Computed properties of Co3Rh2NiAl6 (Immm)

This crystal was built from Rh5NiAl6 (Immm) by replacing 60% of the Rh by Co in an ordered pattern.

How was it computed?
Structure relaxed by PBEsol in our DFT code. Relaxed separately: the hybrid HSE06 (our DFT code), the machine-learned potential PET-OMat-S and the hybrid HISS (our DFT code).

Computing times, on virtual CPUs of a shared AMD EPYC server
Method | k-points | One run
PBEsol (our DFT code) | 7×7×7 | 47 s on 1 CPU
r2SCAN (VASP) | 7×7×7 | not given
v2-sregTM (VASP) | 7×7×7 | not given
HSE06 (our DFT code) | 7×7×7 | 49 s on 8 CPUs
HISS (our DFT code) | 7×7×7 | 52 s on 8 CPUs
PET-OMat-S | n/a | under 1 s on 1 CPU
One run is the wall time to compute the 12-atom cell from scratch, at fixed geometry with those k-points, plus any analysis of its bands, orbitals and charges, which differs between methods.

The properties listed below are for a state with no moment on Co or Ni. HSE06 tends to make a metal's bands too wide and its moments too large, so a GGA is often nearer to measurement. HISS tends to make a metal's bands too wide and its moments too large, so a GGA is often nearer to measurement. HISS is a doubly range-separated hybrid on PBE, with exact exchange only at middle range. The density of states is a broadened average over interpolated bands, and can be 20% or more from the value at the Fermi level itself. A review of the runs doubts the density of states from PBEsol (our DFT code), r2SCAN (VASP) and v2-sregTM (VASP), as the average over energy may be far from the value at the Fermi level itself, and can even change the other way.

Where are the atoms?
Orthorhombic, Immm (No. 71), with a = 4.091 Å, b = 5.747 Å, c = 12.279 Å
Al 4h (1/2, 0.242, 0), 8l (0, 0.246, 0.1644)
Ni 2a (0, 0, 0)
Co 2d (0, 1/2, 0), 4j (1/2, 0, 0.1676)
Rh 4i (0, 0, 0.3351)

What is known of its stability?
At 0 K, PET-OMat-S finds no imaginary vibration in a supercell of 48 atoms. Its PBEsol energy of mixing from Rh5NiAl6 and Co5NiAl6 in the Immm structure is +17 meV/atom.

What does the calculation predict?
Method | Formation energy (eV/atom) | Volume per atom (Å³) | Bulk modulus (GPa) | Density of states within 0.4 eV of E_F (states/eV per atom)
PBEsol | −0.751 | 12.03 | n/a | 0.48
HSE06 | −0.751 | 11.96 | n/a | 0.32
PET-OMat-S | −0.743 | 12.39 | 173 | n/a
HISS | n/a | 11.79 | n/a | 0.29

It has no band gap in PBEsol. It has none in HSE06 or HISS either.